Computed properties of Li2NbAsO6 (R-3)

This crystal was built from Li2NbBiO6 (R-3; itself made from LiNbO3 by substitution) by replacing Bi by As.

PBE: plane-wave DFT (VASP), gave the structure
HSE06@PBE: hybrid DFT (GPAW), at the PBE geometry
SevenNet-l3i5: machine-learned potential, relaxed for itself

Computing times, on virtual CPUs of a shared server
Method | k-points | One run
PBE (VASP) | 6×6×6 | not given
HSE06@PBE (GPAW) | 4×4×4 | 5.1 min on 2 CPUs
SevenNet-l3i5 | n/a | under 1 s on 1 CPU
One run is the wall time to compute the 10-atom cell from scratch, at fixed geometry with those k-points, plus any analysis of its bands, orbitals and charges, which differs between methods.

In PBE, the valence edge lies off the points of symmetry and was only roughly located, which at times puts the hole mass 10% or more off.

data_Li2NbAsO6
_symmetry_space_group_name_H-M 'R-3'
_symmetry_Int_Tables_number 148
_cell_length_a 5.098
_cell_length_b 5.098
_cell_length_c 13.157
_cell_angle_alpha 90
_cell_angle_beta 90
_cell_angle_gamma 120
loop_
_atom_site_label
_atom_site_fract_x
_atom_site_fract_y
_atom_site_fract_z
Li1 0 0 0.2713
O1 0.0178 0.3963 0.2493
Nb1 0 0 0
As1 0 0 0.5

Li has 3 O at 2.00 Å; Nb has 6 O at 1.99 Å; As has 6 O at 1.86 Å.

At 0 K, PBE finds no imaginary vibration at the zone centre.

Band gap (eV): PBE gives 2.40, HSE06@PBE gives 4.08
Formation energy (eV/atom): PBE gives −2.027, SevenNet-l3i5 gives −1.953
Volume per atom (Å³): PBE gives 9.87, SevenNet-l3i5 gives 10.01
Bulk modulus (GPa): PBE gives 157, SevenNet-l3i5 gives 164
Harmonic-mean electron mass (m_e): PBE gives 0.728
Harmonic-mean hole mass (m_e): PBE gives 2.19
Shear modulus (GPa): PBE gives 117, SevenNet-l3i5 gives 105
Debye temperature from elasticity (K): PBE gives 767, SevenNet-l3i5 gives 732
Highest TO phonon at Γ (cm⁻¹): PBE gives 820, SevenNet-l3i5 gives 821

In PBE the gap is indirect; the valence edge is mainly O p; the conduction edge is mainly Nb d, O p and As s.